Relaxed structures: HfTa2TiO8

Hydrostatic pressure was applied to HfTa2TiO8. The atoms and the lattice relaxed at each pressure.

HfTa2TiO8 (P2/m), spin-polarized, relaxed in PBEsol (Quantum ESPRESSO) (doubtful):
{"group": "P2/m", "cell": {"a": 4.763, "b": 3.05, "c": 9.55, "beta": 90.85}, "sites": [["Hf", "1d", 0.5, 0, 0], ["O", "2m", 0.1935, 0, 0.1539], ["O", "2m", 0.2037, 0, 0.6497], ["O", "2n", 0.2963, 0.5, 0.8978], ["O", "2n", 0.2968, 0.5, 0.4014], ["Ta", "2n", 0.0042, 0.5, 0.2601], ["Ti", "1g", 0.5, 0, 0.5]]}

HfTa2TiO8 (P2/m), at 2.5 GPa, spin-polarized, relaxed in r2SCAN (VASP):
{"group": "P2/m", "cell": {"a": 4.772, "b": 3.089, "c": 9.489, "beta": 90.75}, "sites": [["Hf", "1d", 0.5, 0, 0], ["O", "2m", 0.1904, 0, 0.1527], ["O", "2m", 0.1996, 0, 0.6508], ["O", "2n", 0.2975, 0.5, 0.4002], ["O", "2n", 0.2994, 0.5, 0.8983], ["Ta", "2n", 0.0044, 0.5, 0.26], ["Ti", "1g", 0.5, 0, 0.5]]}

HfTa2TiO8 (P2/m), at 2.5 GPa, spin-polarized, relaxed in PBEsol (Quantum ESPRESSO) (doubtful):
{"group": "P2/m", "cell": {"a": 4.742, "b": 3.042, "c": 9.515, "beta": 90.83}, "sites": [["Hf", "1d", 0.5, 0, 0], ["O", "2m", 0.1938, 0, 0.1539], ["O", "2m", 0.2048, 0, 0.6495], ["O", "2n", 0.2958, 0.5, 0.8977], ["O", "2n", 0.297, 0.5, 0.4018], ["Ta", "2n", 0.0039, 0.5, 0.2601], ["Ti", "1g", 0.5, 0, 0.5]]}

HfTa2TiO8 (P2/m), at 5 GPa, spin-polarized, relaxed in r2SCAN (VASP):
{"group": "P2/m", "cell": {"a": 4.755, "b": 3.08, "c": 9.452, "beta": 90.72}, "sites": [["Hf", "1d", 0.5, 0, 0], ["O", "2m", 0.1903, 0, 0.1525], ["O", "2m", 0.2006, 0, 0.6502], ["O", "2n", 0.2982, 0.5, 0.4003], ["O", "2n", 0.2993, 0.5, 0.898], ["Ta", "2n", 0.004, 0.5, 0.2601], ["Ti", "1g", 0.5, 0, 0.5]]}

HfTa2TiO8 (P2/m), at 5 GPa, spin-polarized, relaxed in PBEsol (Quantum ESPRESSO):
{"group": "P2/m", "cell": {"a": 4.72, "b": 3.033, "c": 9.487, "beta": 90.81}, "sites": [["Hf", "1d", 0.5, 0, 0], ["O", "2m", 0.1951, 0, 0.1542], ["O", "2m", 0.2066, 0, 0.6496], ["O", "2n", 0.2945, 0.5, 0.898], ["O", "2n", 0.2967, 0.5, 0.4024], ["Ta", "2n", 0.0035, 0.5, 0.2602], ["Ti", "1g", 0.5, 0, 0.5]]}

HfTa2TiO8 (P2/m), at 7.5 GPa, spin-polarized, relaxed in r2SCAN (VASP):
{"group": "P2/m", "cell": {"a": 4.738, "b": 3.071, "c": 9.416, "beta": 90.7}, "sites": [["Hf", "1d", 0.5, 0, 0], ["O", "2m", 0.1901, 0, 0.1522], ["O", "2m", 0.2013, 0, 0.6497], ["O", "2n", 0.2989, 0.5, 0.4004], ["O", "2n", 0.2994, 0.5, 0.8977], ["Ta", "2n", 0.0037, 0.5, 0.2601], ["Ti", "1g", 0.5, 0, 0.5]]}

HfTa2TiO8 (P2/m), at 7.5 GPa, spin-polarized, relaxed in PBEsol (Quantum ESPRESSO):
{"group": "P2/m", "cell": {"a": 4.695, "b": 3.026, "c": 9.47, "beta": 90.8}, "sites": [["Hf", "1d", 0.5, 0, 0], ["O", "2m", 0.1971, 0, 0.155], ["O", "2m", 0.2093, 0, 0.6503], ["O", "2n", 0.2924, 0.5, 0.8988], ["O", "2n", 0.2954, 0.5, 0.4035], ["Ta", "2n", 0.0032, 0.5, 0.2602], ["Ti", "1g", 0.5, 0, 0.5]]}
